PdNiGe (Amm2)

The starting structure is that of Pd2Ge (P-62m), with 1/2 of the Pd replaced by Ni in one ordered arrangement.

Structure relaxed by PBE in the program VASP. Relaxed separately: the machine-learned potential MACE-MPA-0.

Computing times, on virtual CPUs of a shared server
Method | k-points | One run
PBE (VASP) | 10×6×6 | 4.4 min on 1 CPU
r2SCAN (VASP) | 10×6×6 | 5.4 min on 4 CPUs
MACE-MPA-0 | n/a | under 1 s on 1 CPU
One run is the wall time to compute the 9-atom cell from scratch, at fixed geometry with those k-points, plus any analysis of its bands, orbitals and charges, which differs between methods.

The density of states is a broadened average over interpolated bands, and can be 20% or more from the value at the Fermi level itself. The properties listed below are for a state with no moment on Ni.

Property | Method and value
Formation energy (eV/atom) | PBE gives −0.392, MACE-MPA-0 gives −0.403
Volume per atom (Å³) | PBE gives 13.92, MACE-MPA-0 gives 13.94
Bulk modulus (GPa) | PBE gives 159, MACE-MPA-0 gives 152
Density of states at E_F (states/eV per atom) | PBE gives 0.28
Shear modulus (GPa) | PBE gives 42, MACE-MPA-0 gives 42
Debye temperature from elasticity (K) | PBE gives 294, MACE-MPA-0 gives 296
Highest phonon at Γ (cm⁻¹) | PBE gives 269, MACE-MPA-0 gives 275

It has no band gap in PBE.

At 0 K, PBE finds no imaginary vibration at the zone centre.

The crystal is orthorhombic (Amm2). Its primitive cell in extended XYZ format, in Å:
9
Lattice="3.455 0 0 0 5.5429 3.2705 0 -5.5429 3.2705" pbc="T T T"
Ni 1.727 0 2.531
Ni 0 -1.446 0.866
Ni 0 1.446 0.866
Ge 0 -1.833 3.202
Ge 0 1.833 3.202
Ge 1.727 0 0.133
Pd 1.727 3.293 2.005
Pd 1.727 -3.293 2.005
Pd 0 0 4.814